Monoclinic RuAg2O2F4 from first principles

The starting structure is a calculated one from the Alexandria database (agm004564821).

Method
VASP relaxed the cell in rev-vdW-DF2, with PBE PAW potentials (O, F, Ru_pv, Ag), a 520 eV cutoff, Gaussian smearing of 0.1 eV. That geometry also served for the hybrid HSE06 (VASP). A copy was also relaxed with r2SCAN+rVV10 (VASP) and SCAN+rVV10 (VASP).

Computing times, on virtual CPUs of a shared Intel Xeon server
Method | k-points | One run
rev-vdW-DF2 (VASP) | 7×7×7 | not given
r2SCAN+rVV10 (VASP) | 7×7×7 | not given
SCAN+rVV10 (VASP) | 7×7×7 | not given
PBE0 (VASP) | 4×4×4 | not given
HSE06 (VASP) | 6×6×6 | not given
PBEsol+DMFT (w2dynamics) | 8×8×8 | 15 min on 8 CPUs
One run is the wall time to compute the 9-atom cell from scratch, at fixed geometry with those k-points, plus any analysis of its bands, orbitals and charges, which differs between methods. HSE06 (VASP) takes its exact exchange from every second k-point along each axis. DMFT's k-points and times are for primitive cells, which can have fewer atoms, and one run covers its bands and all the iterations of its loop.

SCAN+rVV10 is the meta-GGA SCAN with nonlocal correlation for dispersion forces. SCAN+rVV10 typically makes a semiconductor's gap 0.8 eV too narrow.

Structure
Monoclinic, C2/m (No. 12), with a = 9.826 Å, b = 5.778 Å, c = 5.367 Å, β = 120.2°
O 4i (0.182, 0, 0.321)
F 8j (0.421, 0.259, 0.159)
Ru 2a (0, 0, 0)
Ag 4i (0.728, 0, 0.234)

Ag has 2 F at 2.39 and 1 O at 2.09 Å; Ru has 4 F at 1.99 and 2 O at 1.75 Å.

Properties
Property | Method and value
Band gap (eV) | rev-vdW-DF2 gives 0.66, HSE06 gives 1.92, r2SCAN+rVV10 gives 0.87, SCAN+rVV10 gives 0.89
Formation energy (eV/atom) | rev-vdW-DF2 gives −1.205, r2SCAN+rVV10 gives −1.303, SCAN+rVV10 gives −1.296
Volume per atom (Å³) | rev-vdW-DF2 gives 14.63, r2SCAN+rVV10 gives 13.54, SCAN+rVV10 gives 13.57
Harmonic-mean electron mass (m_e) | r2SCAN+rVV10 gives 2.868
Harmonic-mean hole mass (m_e) | r2SCAN+rVV10 gives 1.87

In rev-vdW-DF2 the gap is indirect; the valence edge is mainly Ru d and F p; the conduction edge is mainly Ru d and O p. PBE0 typically makes a semiconductor's gap 0.5 eV too wide. The hybrid PBE0 in the program VASP disagrees on the band gap, giving 2.61 eV. Local-orbital LDA in the program SIESTA disagrees on the volume per atom, giving 12.32 Å³. Dynamical mean-field theory (PBEsol+DMFT in w2dynamics; U = 4.8 eV and J = 0.62 eV on Ru d; a static U of 12 eV on F p and 8 eV on O p) describes the paramagnet at 600 K. Such results depend on U and J, and a gap is typically 0.6 eV off. The paramagnet is an insulator, whose states are 3% Ru d just below the gap and 34% just above. It has a gap of about 0.6 eV and no large unscreened d moment.